Relaxed structures: Ga6N5P

Biaxial strain was applied to Ga6N5P in the (001) plane. Positive strain is tensile. Indices refer to the conventional cell of the ordered crystal (Cm). The atoms and the rest of the lattice relaxed, so that the only stress is the imposed one.

Ga6N5P (Cm), relaxed in PBEsol (VASP):
{"group": "Cm", "cell": {"a": 12.189, "b": 3.29, "c": 7.844, "beta": 105.74}, "sites": [["Ga", "2a", 0.065, 0.5, 0.132], ["Ga", "2a", 0.115, 0.5, 0.7246], ["Ga", "2a", 0.2217, 0, 0.4496], ["Ga", "2a", 0.2622, 0, 0.0716], ["Ga", "2a", 0.3902, 0.5, 0.7369], ["Ga", "2a", 0.4459, 0.5, 0.3839], ["N", "2a", 0.0223, 0, 0.6413], ["N", "2a", 0.0746, 0, 0.2736], ["N", "2a", 0.1749, 0.5, 0.9929], ["N", "2a", 0.2332, 0.5, 0.588], ["N", "2a", 0.3471, 0, 0.3276], ["P", "2a", 0.398, 0, 0.928]]}

Ga6N5P (Cm), +1.5% biaxial strain in the (001) plane, relaxed in PBEsol (VASP):
{"group": "Cm", "cell": {"a": 12.371, "b": 3.34, "c": 7.763, "beta": 105.95}, "sites": [["Ga", "2a", 0.0656, 0.5, 0.1318], ["Ga", "2a", 0.1141, 0.5, 0.7233], ["Ga", "2a", 0.2216, 0, 0.4499], ["Ga", "2a", 0.262, 0, 0.0708], ["Ga", "2a", 0.3898, 0.5, 0.7368], ["Ga", "2a", 0.4458, 0.5, 0.3829], ["N", "2a", 0.0223, 0, 0.6428], ["N", "2a", 0.0746, 0, 0.273], ["N", "2a", 0.1757, 0.5, 0.9941], ["N", "2a", 0.2328, 0.5, 0.5874], ["N", "2a", 0.3477, 0, 0.3292], ["P", "2a", 0.3981, 0, 0.9281]]}

Ga6N5P (Cm), +3% biaxial strain in the (001) plane, relaxed in PBEsol (VASP):
{"group": "Cm", "cell": {"a": 12.554, "b": 3.389, "c": 7.685, "beta": 106.18}, "sites": [["Ga", "2a", 0.0661, 0.5, 0.1316], ["Ga", "2a", 0.1134, 0.5, 0.7223], ["Ga", "2a", 0.2215, 0, 0.4501], ["Ga", "2a", 0.2619, 0, 0.0702], ["Ga", "2a", 0.3894, 0.5, 0.7365], ["Ga", "2a", 0.4458, 0.5, 0.382], ["N", "2a", 0.0223, 0, 0.6443], ["N", "2a", 0.0745, 0, 0.2722], ["N", "2a", 0.1765, 0.5, 0.9953], ["N", "2a", 0.2323, 0.5, 0.5867], ["N", "2a", 0.3482, 0, 0.3308], ["P", "2a", 0.398, 0, 0.928]]}

Ga6N5P (Cm), +4.5% biaxial strain in the (001) plane, relaxed in PBEsol (VASP):
{"group": "Cm", "cell": {"a": 12.736, "b": 3.438, "c": 7.609, "beta": 106.43}, "sites": [["Ga", "2a", 0.0666, 0.5, 0.1313], ["Ga", "2a", 0.1129, 0.5, 0.7214], ["Ga", "2a", 0.2213, 0, 0.4503], ["Ga", "2a", 0.2618, 0, 0.0698], ["Ga", "2a", 0.389, 0.5, 0.7362], ["Ga", "2a", 0.4459, 0.5, 0.3813], ["N", "2a", 0.0223, 0, 0.6458], ["N", "2a", 0.0744, 0, 0.2714], ["N", "2a", 0.1773, 0.5, 0.9966], ["N", "2a", 0.2319, 0.5, 0.5859], ["N", "2a", 0.3487, 0, 0.3324], ["P", "2a", 0.3979, 0, 0.9277]]}

Ga6N5P (Cm), +4.5% biaxial strain in the (001) plane, other dimensions held, relaxed in PBEsol (VASP):
{"group": "Cm", "cell": {"a": 12.736, "b": 3.438, "c": 7.869, "beta": 106.41}, "sites": [["Ga", "2a", 0.0666, 0.5, 0.1312], ["Ga", "2a", 0.1133, 0.5, 0.7226], ["Ga", "2a", 0.2212, 0, 0.4494], ["Ga", "2a", 0.2628, 0, 0.0706], ["Ga", "2a", 0.3889, 0.5, 0.7378], ["Ga", "2a", 0.4462, 0.5, 0.3835], ["N", "2a", 0.021, 0, 0.6439], ["N", "2a", 0.0747, 0, 0.2723], ["N", "2a", 0.1766, 0.5, 0.9955], ["N", "2a", 0.2326, 0.5, 0.5865], ["N", "2a", 0.3477, 0, 0.3292], ["P", "2a", 0.3984, 0, 0.9276]]}
